Relaxed structures: Cr3GaB4

Biaxial strain was applied to Cr3GaB4 in the (001) plane. Positive strain is tensile. The atoms and the rest of the lattice relaxed, so that the only stress is the imposed one.

Cr3GaB4 (Pmmm), relaxed in PBEsol (GPAW) (doubtful):
{"group": "Pmmm", "cell": {"a": 2.914, "b": 2.928, "c": 8.056}, "sites": [["B", "2s", 0.5, 0, 0.1077], ["B", "2t", 0.5, 0.5, 0.2208], ["Cr", "1e", 0, 0.5, 0], ["Cr", "2q", 0, 0, 0.2967], ["Ga", "1h", 0.5, 0.5, 0.5]]}

Cr3GaB4 (Pmmm), +1.2% biaxial strain in the (001) plane, relaxed in PBEsol (GPAW) (doubtful):
{"group": "Pmmm", "cell": {"a": 2.949, "b": 2.963, "c": 7.988}, "sites": [["B", "2s", 0.5, 0, 0.1084], ["B", "2t", 0.5, 0.5, 0.2206], ["Cr", "1e", 0, 0.5, 0], ["Cr", "2q", 0, 0, 0.2973], ["Ga", "1h", 0.5, 0.5, 0.5]]}

Cr3GaB4 (Pmmm), +2.4% biaxial strain in the (001) plane, relaxed in PBEsol (GPAW) (doubtful):
{"group": "Pmmm", "cell": {"a": 2.984, "b": 2.999, "c": 7.925}, "sites": [["B", "2s", 0.5, 0, 0.1091], ["B", "2t", 0.5, 0.5, 0.2204], ["Cr", "1e", 0, 0.5, 0], ["Cr", "2q", 0, 0, 0.2978], ["Ga", "1h", 0.5, 0.5, 0.5]]}

Cr3GaB4 (Pmmm), +3.6% biaxial strain in the (001) plane, relaxed in PBEsol (GPAW) (doubtful):
{"group": "Pmmm", "cell": {"a": 3.019, "b": 3.034, "c": 7.864}, "sites": [["B", "2s", 0.5, 0, 0.1098], ["B", "2t", 0.5, 0.5, 0.22], ["Cr", "1e", 0, 0.5, 0], ["Cr", "2q", 0, 0, 0.2984], ["Ga", "1h", 0.5, 0.5, 0.5]]}

Cr3GaB4 (Pmmm), +3.6% biaxial strain in the (001) plane, other dimensions held, relaxed in PBEsol (GPAW) (doubtful):
{"group": "Pmmm", "cell": {"a": 3.019, "b": 3.034, "c": 8.056}, "sites": [["B", "2s", 0.5, 0, 0.1086], ["B", "2t", 0.5, 0.5, 0.2191], ["Cr", "1e", 0, 0.5, 0], ["Cr", "2q", 0, 0, 0.2951], ["Ga", "1h", 0.5, 0.5, 0.5]]}
